Y3AgZn2 (P4/mmm)

The starting structure is a calculated one from the Open Quantum Materials Database.

We optimised the atoms and lattice with plane-wave r2SCAN, keeping the symmetry. For comparison we relaxed it with the hybrid HSE06.

Computing times, on virtual CPUs of a shared AMD EPYC server
Method | k-points | One run
r2SCAN | 11×11×4 | 52 s on 1 CPU
r2SCAN+SOC | 11×11×4 | 50 s on 2 CPUs
HSE06 | 9×9×3 | 41 s on 4 CPUs
HISS | 9×9×3 | 40 s on 4 CPUs
One run is the wall time to compute the 6-atom cell from scratch, at fixed geometry with those k-points, plus any analysis of its bands, orbitals and charges, which differs between methods.

The plasma energy is the unscreened one, from the bands' slopes on the Fermi surface, which was sampled on a fine grid of its own, and not on the k-mesh. It is not the plasmon's energy, which is shifted by transitions between bands. Among metals that have been measured, Drude fits to optical data mostly come within 10% of such values for simple and noble metals. They are up to about 40% lower for transition metals and their compounds, and lower still for strongly correlated ones. The mean over directions is a root mean square. The resistivity is only the part that phonons cause in a perfect, ordered crystal, by the Boltzmann equation with harmonic phonons and no thermal expansion. In tests, half of 74 compounds measured 1.1 to 2 times r2SCAN's value, or 1.2 to 2.1 times PBEsol's, in part from their defects. A quarter measured more, carbides often several times as much, and a few about a third less than was computed. The mean over directions is the inverse of the mean conductivity, and is near a polycrystal's value. HSE06 tends to make a metal's bands too wide and its moments too large, so a GGA is often nearer to measurement.

The crystal is tetragonal (P4/mmm). Its primitive cell in POSCAR format:
Y3AgZn2
1.0
3.5766 0 0
0 3.5766 0
0 0 10.7891
Zn Y Ag
2 3 1
Direct
0.5 0.5 0.1619
0.5 0.5 0.8381
0 0 0
0 0 0.3278
0 0 0.6722
0.5 0.5 0.5

Property | Method and value
Formation energy (eV/atom) | r2SCAN gives −0.386, HSE06 gives −0.384
Volume per atom (Å³) | r2SCAN gives 23.00, HSE06 gives 23.43
Resistivity from phonons at 300 K (mean over directions), in μΩ cm | r2SCAN gives 47.0
Drude plasma energy (mean over directions), in eV | r2SCAN gives 3.69

It has no band gap in r2SCAN, and the states at the Fermi level are mainly Y d. It has none in HSE06 or HISS either. PBEsol in a DFT program disagrees on the resistivity from phonons at 300 K (mean over directions), giving 61.0 μΩ cm.

At 0 K, r2SCAN finds no imaginary vibration in a supercell of 192 atoms.